Relaxed structures: SiC

In SiC, one Si atom in 24 was replaced by Be or Pd. All runs used one cell of 48 atoms, in which the atoms and the lattice relaxed.

Be substituting for Si in SiC (P63mc), 1 in 24, relaxed in r2SCAN:
{"group": "R3", "cell": {"a": 10.632, "c": 15.165}, "sites": [["Be", "3a", 0, 0, 0.3274], ["C", "3a", 0, 0, 0.2064], ["C", "3a", 0, 0, 0.5404], ["C", "3a", 0, 0, 0.8734], ["C", "9b", 0.0001, 0.1681, 0.3742], ["C", "9b", 0.0002, 0.5003, 0.2069], ["C", "9b", 0.0003, 0.6669, 0.707], ["C", "9b", 0.0005, 0.1674, 0.04], ["C", "9b", 0.1665, 0.8331, 0.2069], ["C", "9b", 0.1667, 0.3335, 0.8734], ["C", "9b", 0.1669, 0.4997, 0.3736], ["Si", "3a", 0, 0, 0.6646], ["Si", "3a", 0, 0, 0.9984], ["Si", "9b", 0, 0.4997, 0.3317], ["Si", "9b", 0.0001, 0.667, 0.1652], ["Si", "9b", 0.0003, 0.1645, 0.1659], ["Si", "9b", 0.0033, 0.5017, 0.9983], ["Si", "9b", 0.1662, 0.4994, 0.4985], ["Si", "9b", 0.1665, 0.0003, 0.4966], ["Si", "9b", 0.1681, 0.3366, 0.9984]]}

Be substituting for Si in SiC (P63mc), 1 in 24, relaxed in PBEsol:
{"group": "R3", "cell": {"a": 10.63, "c": 15.163}, "sites": [["Be", "3a", 0, 0, 0.3276], ["C", "3a", 0, 0, 0.2068], ["C", "3a", 0, 0, 0.5406], ["C", "3a", 0, 0, 0.8735], ["C", "9b", 0.0001, 0.1669, 0.3739], ["C", "9b", 0.0004, 0.667, 0.7069], ["C", "9b", 0.0004, 0.5003, 0.2069], ["C", "9b", 0.0006, 0.1676, 0.0401], ["C", "9b", 0.1666, 0.8331, 0.2069], ["C", "9b", 0.1667, 0.3336, 0.8734], ["C", "9b", 0.1669, 0.4995, 0.3736], ["Si", "3a", 0, 0, 0.6647], ["Si", "3a", 0, 0, 0.9985], ["Si", "9b", 0.0001, 0.4996, 0.3317], ["Si", "9b", 0.0001, 0.667, 0.1652], ["Si", "9b", 0.0004, 0.1646, 0.1659], ["Si", "9b", 0.0035, 0.5017, 0.9983], ["Si", "9b", 0.1661, 0.4994, 0.4985], ["Si", "9b", 0.1663, 0.0002, 0.4965], ["Si", "9b", 0.1682, 0.3369, 0.9984]]}

Be substituting for Si in SiC (P63mc), 1 in 24, relaxed in r2SCAN+D3(BJ)-ATM:
{"group": "R3", "cell": {"a": 10.607, "c": 15.127}, "sites": [["Be", "3a", 0, 0, 0.3274], ["C", "3a", 0, 0, 0.2065], ["C", "3a", 0, 0, 0.5404], ["C", "3a", 0, 0, 0.8734], ["C", "9b", 0.0001, 0.1679, 0.3741], ["C", "9b", 0.0003, 0.5003, 0.2069], ["C", "9b", 0.0003, 0.667, 0.7069], ["C", "9b", 0.0005, 0.1674, 0.04], ["C", "9b", 0.1665, 0.8331, 0.2069], ["C", "9b", 0.1667, 0.3335, 0.8734], ["C", "9b", 0.1669, 0.4997, 0.3736], ["Si", "3a", 0, 0, 0.6646], ["Si", "3a", 0, 0, 0.9984], ["Si", "9b", 0, 0.4997, 0.3317], ["Si", "9b", 0.0001, 0.667, 0.1652], ["Si", "9b", 0.0004, 0.1645, 0.1659], ["Si", "9b", 0.0033, 0.5017, 0.9983], ["Si", "9b", 0.1662, 0.4994, 0.4985], ["Si", "9b", 0.1664, 0.0003, 0.4966], ["Si", "9b", 0.1681, 0.3367, 0.9984]]}

Pd substituting for Si in SiC (P63mc), 1 in 24, spin-polarized, relaxed in r2SCAN:
{"group": "R3", "cell": {"a": 10.725, "c": 15.143}, "sites": [["C", "3a", 0, 0, 0.035], ["C", "3a", 0, 0, 0.3693], ["C", "3a", 0, 0, 0.7066], ["C", "9b", 0.0001, 0.1868, 0.209], ["C", "9b", 0.0001, 0.6668, 0.8731], ["C", "9b", 0.0013, 0.5006, 0.3728], ["C", "9b", 0.0017, 0.1653, 0.5389], ["C", "9b", 0.1658, 0.0018, 0.8733], ["C", "9b", 0.1661, 0.8327, 0.0401], ["C", "9b", 0.1669, 0.8323, 0.3734], ["Pd", "3a", 0, 0, 0.1701], ["Si", "3a", 0, 0, 0.497], ["Si", "3a", 0, 0, 0.8321], ["Si", "9b", 0.0001, 0.6667, 0.3318], ["Si", "9b", 0.0003, 0.17, 0.332], ["Si", "9b", 0.0035, 0.5018, 0.4981], ["Si", "9b", 0.1651, 0.4982, 0.6657], ["Si", "9b", 0.1656, 0, 0.6646], ["Si", "9b", 0.1665, 0.8328, 0.4988], ["Si", "9b", 0.1679, 0.8313, 0.1649]]}

Pd substituting for Si in SiC (P63mc), 1 in 24, spin-polarized, relaxed in PBEsol:
{"group": "R3", "cell": {"a": 10.722, "c": 15.134}, "sites": [["C", "3a", 0, 0, 0.2025], ["C", "3a", 0, 0, 0.5363], ["C", "3a", 0, 0, 0.8733], ["C", "9b", 0.0001, 0.1854, 0.3753], ["C", "9b", 0.0003, 0.6668, 0.7064], ["C", "9b", 0.0014, 0.5006, 0.5395], ["C", "9b", 0.0015, 0.1654, 0.7056], ["C", "9b", 0.1658, 0.0016, 0.0401], ["C", "9b", 0.1661, 0.8326, 0.2066], ["C", "9b", 0.1669, 0.8323, 0.54], ["Pd", "3a", 0, 0, 0.3372], ["Si", "3a", 0, 0, 0.6637], ["Si", "3a", 0, 0, 0.9988], ["Si", "9b", 0, 0.6669, 0.8317], ["Si", "9b", 0.0004, 0.1697, 0.4986], ["Si", "9b", 0.0033, 0.502, 0.6647], ["Si", "9b", 0.1651, 0.4983, 0.8325], ["Si", "9b", 0.1657, 0.0001, 0.8313], ["Si", "9b", 0.1667, 0.8331, 0.6655], ["Si", "9b", 0.1675, 0.8311, 0.3314]]}

Pd substituting for Si in SiC (P63mc), 1 in 24, spin-polarized, relaxed in r2SCAN+D3(BJ)-ATM:
{"group": "R3", "cell": {"a": 10.699, "c": 15.106}, "sites": [["C", "3a", 0, 0, 0.2017], ["C", "3a", 0, 0, 0.5359], ["C", "3a", 0, 0, 0.8733], ["C", "9b", 0.0001, 0.6668, 0.0398], ["C", "9b", 0.0001, 0.1868, 0.3757], ["C", "9b", 0.0013, 0.5006, 0.5395], ["C", "9b", 0.0017, 0.1653, 0.7056], ["C", "9b", 0.1658, 0.0018, 0.04], ["C", "9b", 0.1661, 0.8327, 0.2068], ["C", "9b", 0.167, 0.8323, 0.5401], ["Pd", "3a", 0, 0, 0.3369], ["Si", "3a", 0, 0, 0.6637], ["Si", "3a", 0, 0, 0.9988], ["Si", "9b", 0.0001, 0.6667, 0.4984], ["Si", "9b", 0.0003, 0.17, 0.4987], ["Si", "9b", 0.0036, 0.5019, 0.6647], ["Si", "9b", 0.1651, 0.4982, 0.8324], ["Si", "9b", 0.1656, 0, 0.8313], ["Si", "9b", 0.1665, 0.8329, 0.6655], ["Si", "9b", 0.1679, 0.8312, 0.3315]]}

Pd substituting for Si in SiC (P63mc), 1 in 24, spin-polarized, relaxed in HSE06:
{"group": "R3", "cell": {"a": 10.709, "c": 15.101}, "sites": [["C", "3a", 0, 0, 0.2028], ["C", "3a", 0, 0, 0.5357], ["C", "3a", 0, 0, 0.8732], ["C", "9b", 0.0001, 0.1863, 0.3753], ["C", "9b", 0.0002, 0.6667, 0.7064], ["C", "9b", 0.0014, 0.5007, 0.5394], ["C", "9b", 0.0017, 0.1653, 0.7055], ["C", "9b", 0.1657, 0.0017, 0.0401], ["C", "9b", 0.1661, 0.8326, 0.2067], ["C", "9b", 0.167, 0.8324, 0.54], ["Pd", "3a", 0, 0, 0.3374], ["Si", "3a", 0, 0, 0.6636], ["Si", "3a", 0, 0, 0.9989], ["Si", "9b", 0.0002, 0.6667, 0.4984], ["Si", "9b", 0.0004, 0.17, 0.4987], ["Si", "9b", 0.0038, 0.5021, 0.6648], ["Si", "9b", 0.1651, 0.4982, 0.8326], ["Si", "9b", 0.1656, 0.0001, 0.8313], ["Si", "9b", 0.1667, 0.8329, 0.6655], ["Si", "9b", 0.1679, 0.8311, 0.3315]]}
